Relaxed structures: InGa2AlAs4

A uniaxial stress strained InGa2AlAs4 along [100]. Positive strain is tensile. Indices refer to the conventional cell of the ordered crystal (Amm2). The atoms and the rest of the lattice relaxed, so that the only stress is the imposed one.

InGa2AlAs4 (Amm2), -1% uniaxial strain along [100], relaxed in HSE06 (our DFT code):
{"group": "Amm2", "cell": {"a": 4.051, "b": 8.186, "c": 11.648}, "sites": [["Al", "2b", 0.5, 0, 0.1249], ["As", "2a", 0, 0, 0.49], ["As", "2a", 0, 0, 0.9998], ["As", "4e", 0.5, 0.2398, 0.2542], ["Ga", "4d", 0, 0.25, 0.3752], ["In", "2b", 0.5, 0, 0.6265]]}

InGa2AlAs4 (Amm2), -1% uniaxial strain along [100], relaxed in PBEsol (our DFT code):
{"group": "Amm2", "cell": {"a": 4.039, "b": 8.155, "c": 11.61}, "sites": [["Al", "2b", 0.5, 0, 0.1247], ["As", "2a", 0, 0, 0.4897], ["As", "2a", 0, 0, 0.9995], ["As", "4e", 0.5, 0.2397, 0.2546], ["Ga", "4d", 0, 0.2497, 0.8752], ["In", "2b", 0.5, 0, 0.6266]]}

InGa2AlAs4 (Amm2), -1% uniaxial strain along [100], relaxed in r2SCAN (our DFT code):
{"group": "Amm2", "cell": {"a": 4.045, "b": 8.173, "c": 11.634}, "sites": [["Al", "2b", 0.5, 0, 0.1249], ["As", "2a", 0, 0, 0.4896], ["As", "2a", 0, 0, 0.9997], ["As", "4e", 0.5, 0.2396, 0.2544], ["Ga", "4d", 0, 0.25, 0.8752], ["In", "2b", 0.5, 0, 0.6266]]}

InGa2AlAs4 (Amm2), -1% uniaxial strain along [100], relaxed in r2SCAN+D4 (our DFT code):
{"group": "Amm2", "cell": {"a": 4.03, "b": 8.142, "c": 11.593}, "sites": [["Al", "2b", 0.5, 0, 0.1247], ["As", "2a", 0, 0, 0.4896], ["As", "2a", 0, 0, 0.9996], ["As", "4e", 0.5, 0.2394, 0.2545], ["Ga", "4d", 0, 0.2499, 0.8752], ["In", "2b", 0.5, 0, 0.6267]]}

InGa2AlAs4 (Amm2), -1% uniaxial strain along [100], relaxed in r2SCAN-L (VASP):
{"group": "Amm2", "cell": {"a": 4.053, "b": 8.199, "c": 11.66}, "sites": [["Al", "2b", 0.5, 0, 0.1252], ["As", "2a", 0, 0, 0.0005], ["As", "2a", 0, 0, 0.4892], ["As", "4e", 0.5, 0.2392, 0.2541], ["Ga", "4d", 0, 0.2497, 0.8752], ["In", "2b", 0.5, 0, 0.6264]]}

InGa2AlAs4 (Amm2), -1% uniaxial strain along [100], relaxed in LDA (CP2K):
{"group": "Amm2", "cell": {"a": 4.012, "b": 8.1, "c": 11.53}, "sites": [["Al", "2b", 0.5, 0, 0.1246], ["As", "2a", 0, 0, 0.4897], ["As", "2a", 0, 0, 0.9998], ["As", "4e", 0.5, 0.2394, 0.2544], ["Ga", "4d", 0, 0.2496, 0.8752], ["In", "2b", 0.5, 0, 0.6267]]}

InGa2AlAs4 (Amm2), -2% uniaxial strain along [100], relaxed in HSE06 (our DFT code):
{"group": "Amm2", "cell": {"a": 4.011, "b": 8.188, "c": 11.699}, "sites": [["Al", "2b", 0.5, 0, 0.1251], ["As", "2a", 0, 0, 0.4896], ["As", "2a", 0, 0, 0.9994], ["As", "4e", 0.5, 0.2397, 0.2538], ["Ga", "4d", 0, 0.2499, 0.3755], ["In", "2b", 0.5, 0, 0.6271]]}

InGa2AlAs4 (Amm2), -2% uniaxial strain along [100], relaxed in PBEsol (our DFT code):
{"group": "Amm2", "cell": {"a": 3.999, "b": 8.158, "c": 11.663}, "sites": [["Al", "2b", 0.5, 0, 0.125], ["As", "2a", 0, 0, 0.4893], ["As", "2a", 0, 0, 0.999], ["As", "4e", 0.5, 0.2397, 0.2542], ["Ga", "4d", 0, 0.2498, 0.8755], ["In", "2b", 0.5, 0, 0.6272]]}

InGa2AlAs4 (Amm2), -2% uniaxial strain along [100], relaxed in r2SCAN (our DFT code):
{"group": "Amm2", "cell": {"a": 4.004, "b": 8.175, "c": 11.685}, "sites": [["Al", "2b", 0.5, 0, 0.1251], ["As", "2a", 0, 0, 0.4892], ["As", "2a", 0, 0, 0.9993], ["As", "4e", 0.5, 0.2395, 0.2541], ["Ga", "4d", 0, 0.2499, 0.3755], ["In", "2b", 0.5, 0, 0.6272]]}

InGa2AlAs4 (Amm2), -2% uniaxial strain along [100], relaxed in r2SCAN+D4 (our DFT code):
{"group": "Amm2", "cell": {"a": 3.989, "b": 8.144, "c": 11.645}, "sites": [["Al", "2b", 0.5, 0, 0.125], ["As", "2a", 0, 0, 0.4892], ["As", "2a", 0, 0, 0.9992], ["As", "4e", 0.5, 0.2393, 0.2541], ["Ga", "4d", 0, 0.25, 0.8755], ["In", "2b", 0.5, 0, 0.6273]]}

InGa2AlAs4 (Amm2), -2% uniaxial strain along [100], relaxed in r2SCAN-L (VASP):
{"group": "Amm2", "cell": {"a": 4.012, "b": 8.202, "c": 11.71}, "sites": [["Al", "2b", 0.5, 0, 0.1254], ["As", "2a", 0, 0, 0.489], ["As", "2a", 0, 0, 0.9999], ["As", "4e", 0.5, 0.239, 0.2538], ["Ga", "4d", 0, 0.25, 0.3755], ["In", "2b", 0.5, 0, 0.6272]]}

InGa2AlAs4 (Amm2), -2% uniaxial strain along [100], relaxed in LDA (CP2K):
{"group": "Amm2", "cell": {"a": 3.972, "b": 8.102, "c": 11.582}, "sites": [["Al", "2b", 0.5, 0, 0.1249], ["As", "2a", 0, 0, 0.4893], ["As", "2a", 0, 0, 0.9993], ["As", "4e", 0.5, 0.2393, 0.2541], ["Ga", "4d", 0, 0.2497, 0.8755], ["In", "2b", 0.5, 0, 0.6273]]}

InGa2AlAs4 (Amm2), -3% uniaxial strain along [100], relaxed in HSE06 (our DFT code):
{"group": "Amm2", "cell": {"a": 3.97, "b": 8.191, "c": 11.749}, "sites": [["Al", "2b", 0.5, 0, 0.1253], ["As", "2a", 0, 0, 0.4893], ["As", "2a", 0, 0, 0.999], ["As", "4e", 0.5, 0.2396, 0.2535], ["Ga", "4d", 0, 0.2498, 0.3759], ["In", "2b", 0.5, 0, 0.6277]]}

InGa2AlAs4 (Amm2), -3% uniaxial strain along [100], relaxed in PBEsol (our DFT code):
{"group": "Amm2", "cell": {"a": 3.958, "b": 8.16, "c": 11.714}, "sites": [["Al", "2b", 0.5, 0, 0.1251], ["As", "2a", 0, 0, 0.489], ["As", "2a", 0, 0, 0.9985], ["As", "4e", 0.5, 0.2395, 0.2538], ["Ga", "4d", 0, 0.25, 0.8759], ["In", "2b", 0.5, 0, 0.6279]]}

InGa2AlAs4 (Amm2), -3% uniaxial strain along [100], relaxed in r2SCAN (our DFT code):
{"group": "Amm2", "cell": {"a": 3.963, "b": 8.177, "c": 11.736}, "sites": [["Al", "2b", 0.5, 0, 0.1252], ["As", "2a", 0, 0, 0.4889], ["As", "2a", 0, 0, 0.9988], ["As", "4e", 0.5, 0.2393, 0.2538], ["Ga", "4d", 0, 0.2498, 0.3758], ["In", "2b", 0.5, 0, 0.6279]]}

InGa2AlAs4 (Amm2), -3% uniaxial strain along [100], relaxed in r2SCAN+D4 (our DFT code):
{"group": "Amm2", "cell": {"a": 3.948, "b": 8.146, "c": 11.696}, "sites": [["Al", "2b", 0.5, 0, 0.1252], ["As", "2a", 0, 0, 0.4888], ["As", "2a", 0, 0, 0.9987], ["As", "4e", 0.5, 0.2392, 0.2538], ["Ga", "4d", 0, 0.2499, 0.3759], ["In", "2b", 0.5, 0, 0.628]]}

InGa2AlAs4 (Amm2), -3% uniaxial strain along [100], relaxed in r2SCAN-L (VASP):
{"group": "Amm2", "cell": {"a": 3.971, "b": 8.204, "c": 11.759}, "sites": [["Al", "2b", 0.5, 0, 0.1257], ["As", "2a", 0, 0, 0.4885], ["As", "2a", 0, 0, 0.9996], ["As", "4e", 0.5, 0.239, 0.2534], ["Ga", "4d", 0, 0.25, 0.3759], ["In", "2b", 0.5, 0, 0.6276]]}

InGa2AlAs4 (Amm2), -3% uniaxial strain along [100], relaxed in LDA (CP2K):
{"group": "Amm2", "cell": {"a": 3.931, "b": 8.105, "c": 11.633}, "sites": [["Al", "2b", 0.5, 0, 0.125], ["As", "2a", 0, 0, 0.489], ["As", "2a", 0, 0, 0.9988], ["As", "4e", 0.5, 0.2392, 0.2537], ["Ga", "4d", 0, 0.2498, 0.8759], ["In", "2b", 0.5, 0, 0.6279]]}

InGa2AlAs4 (Amm2), -3% uniaxial strain along [100], other dimensions held, relaxed in HSE06 (our DFT code):
{"group": "Amm2", "cell": {"a": 3.97, "b": 8.183, "c": 11.597}, "sites": [["Al", "2b", 0.5, 0, 0.1251], ["As", "2a", 0, 0, 0.4893], ["As", "2a", 0, 0, 0.9988], ["As", "4e", 0.5, 0.2394, 0.2535], ["Ga", "4d", 0, 0.2499, 0.3759], ["In", "2b", 0.5, 0, 0.628]]}

InGa2AlAs4 (Amm2), -3% uniaxial strain along [100], other dimensions held, relaxed in PBEsol (our DFT code):
{"group": "Amm2", "cell": {"a": 3.958, "b": 8.153, "c": 11.556}, "sites": [["Al", "2b", 0.5, 0, 0.1248], ["As", "2a", 0, 0, 0.4891], ["As", "2a", 0, 0, 0.9982], ["As", "4e", 0.5, 0.2392, 0.2539], ["Ga", "4d", 0, 0.25, 0.3759], ["In", "2b", 0.5, 0, 0.6283]]}

InGa2AlAs4 (Amm2), -3% uniaxial strain along [100], other dimensions held, relaxed in r2SCAN (our DFT code):
{"group": "Amm2", "cell": {"a": 3.963, "b": 8.171, "c": 11.582}, "sites": [["Al", "2b", 0.5, 0, 0.1249], ["As", "2a", 0, 0, 0.489], ["As", "2a", 0, 0, 0.9986], ["As", "4e", 0.5, 0.239, 0.2538], ["Ga", "4d", 0, 0.2497, 0.3759], ["In", "2b", 0.5, 0, 0.6282]]}

InGa2AlAs4 (Amm2), -3% uniaxial strain along [100], other dimensions held, relaxed in r2SCAN+D4 (our DFT code):
{"group": "Amm2", "cell": {"a": 3.948, "b": 8.14, "c": 11.54}, "sites": [["Al", "2b", 0.5, 0, 0.1249], ["As", "2a", 0, 0, 0.4889], ["As", "2a", 0, 0, 0.9985], ["As", "4e", 0.5, 0.2389, 0.2538], ["Ga", "4d", 0, 0.2499, 0.3759], ["In", "2b", 0.5, 0, 0.6283]]}

InGa2AlAs4 (Amm2), -3% uniaxial strain along [100], other dimensions held, relaxed in r2SCAN-L (VASP):
{"group": "Amm2", "cell": {"a": 3.971, "b": 8.197, "c": 11.608}, "sites": [["Al", "2b", 0.5, 0, 0.1252], ["As", "2a", 0, 0, 0.4887], ["As", "2a", 0, 0, 0.9992], ["As", "4e", 0.5, 0.2384, 0.2534], ["Ga", "4d", 0, 0.2495, 0.376], ["In", "2b", 0.5, 0, 0.6282]]}

InGa2AlAs4 (Amm2), -3% uniaxial strain along [100], other dimensions held, relaxed in LDA (CP2K):
{"group": "Amm2", "cell": {"a": 3.931, "b": 8.098, "c": 11.478}, "sites": [["Al", "2b", 0.5, 0, 0.1248], ["As", "2a", 0, 0, 0.4891], ["As", "2a", 0, 0, 0.9986], ["As", "4e", 0.5, 0.2388, 0.2537], ["Ga", "4d", 0, 0.2498, 0.8759], ["In", "2b", 0.5, 0, 0.6283]]}
